Relaxed structures: Na2YBiO4

In Na2YBiO4, every Bi atom was replaced by As, Sb or La. Each began in the structure of Na2YBiO4, and the atoms and the lattice relaxed within its symmetry.

Na2YBiO4 (P2/m), relaxed in PBEsol (VASP):
{"group": "P2/m", "cell": {"a": 5.907, "b": 3.435, "c": 5.993, "beta": 109.62}, "sites": [["Bi", "1g", 0.5, 0, 0.5], ["Na", "1a", 0, 0, 0], ["Na", "1f", 0, 0.5, 0.5], ["O", "2m", 0.2851, 0, 0.7732], ["O", "2n", 0.2741, 0.5, 0.2433], ["Y", "1e", 0.5, 0.5, 0]]}

Na2YBiO4 (P2/m), relaxed in OFR2 (VASP):
{"group": "P2/m", "cell": {"a": 5.867, "b": 3.434, "c": 5.985, "beta": 109.66}, "sites": [["Bi", "1g", 0.5, 0, 0.5], ["Na", "1a", 0, 0, 0], ["Na", "1f", 0, 0.5, 0.5], ["O", "2m", 0.2826, 0, 0.7727], ["O", "2n", 0.2717, 0.5, 0.2429], ["Y", "1e", 0.5, 0.5, 0]]}

Na2YAsO4 (P2/m), unstable to distortion according to a learned potential, relaxed in PBEsol (VASP):
{"group": "P2/m", "cell": {"a": 5.681, "b": 3.306, "c": 5.796, "beta": 108.96}, "sites": [["As", "1g", 0.5, 0, 0.5], ["Na", "1a", 0, 0, 0], ["Na", "1e", 0.5, 0.5, 0], ["O", "2m", 0.2449, 0, 0.7118], ["O", "2n", 0.2664, 0.5, 0.2843], ["Y", "1f", 0, 0.5, 0.5]]}

Na2YAsO4 (P2/m), unstable to distortion according to a learned potential, relaxed in OFR2 (VASP):
{"group": "P2/m", "cell": {"a": 5.671, "b": 3.305, "c": 5.769, "beta": 109.05}, "sites": [["As", "1g", 0.5, 0, 0.5], ["Na", "1a", 0, 0, 0], ["Na", "1e", 0.5, 0.5, 0], ["O", "2m", 0.2447, 0, 0.7149], ["O", "2n", 0.2649, 0.5, 0.2811], ["Y", "1f", 0, 0.5, 0.5]]}

Na2YSbO4 (P2/m), unstable to distortion according to a learned potential, relaxed in PBEsol (VASP):
{"group": "P2/m", "cell": {"a": 5.861, "b": 3.396, "c": 5.918, "beta": 109.4}, "sites": [["Na", "1a", 0, 0, 0], ["Na", "1f", 0, 0.5, 0.5], ["O", "2m", 0.2873, 0, 0.7674], ["O", "2n", 0.2784, 0.5, 0.2509], ["Sb", "1g", 0.5, 0, 0.5], ["Y", "1e", 0.5, 0.5, 0]]}

Na2YSbO4 (P2/m), unstable to distortion according to a learned potential, relaxed in OFR2 (VASP):
{"group": "P2/m", "cell": {"a": 5.826, "b": 3.393, "c": 5.911, "beta": 109.49}, "sites": [["Na", "1a", 0, 0, 0], ["Na", "1f", 0, 0.5, 0.5], ["O", "2m", 0.2845, 0, 0.7672], ["O", "2n", 0.2754, 0.5, 0.2496], ["Sb", "1g", 0.5, 0, 0.5], ["Y", "1e", 0.5, 0.5, 0]]}

Na2YLaO4 (P2/m), relaxed in OFR2 (VASP):
{"group": "P2/m", "cell": {"a": 5.851, "b": 3.504, "c": 6.098, "beta": 110.48}, "sites": [["La", "1g", 0.5, 0, 0.5], ["Na", "1a", 0, 0, 0], ["Na", "1f", 0, 0.5, 0.5], ["O", "2m", 0.2845, 0, 0.7726], ["O", "2n", 0.2824, 0.5, 0.2454], ["Y", "1e", 0.5, 0.5, 0]]}
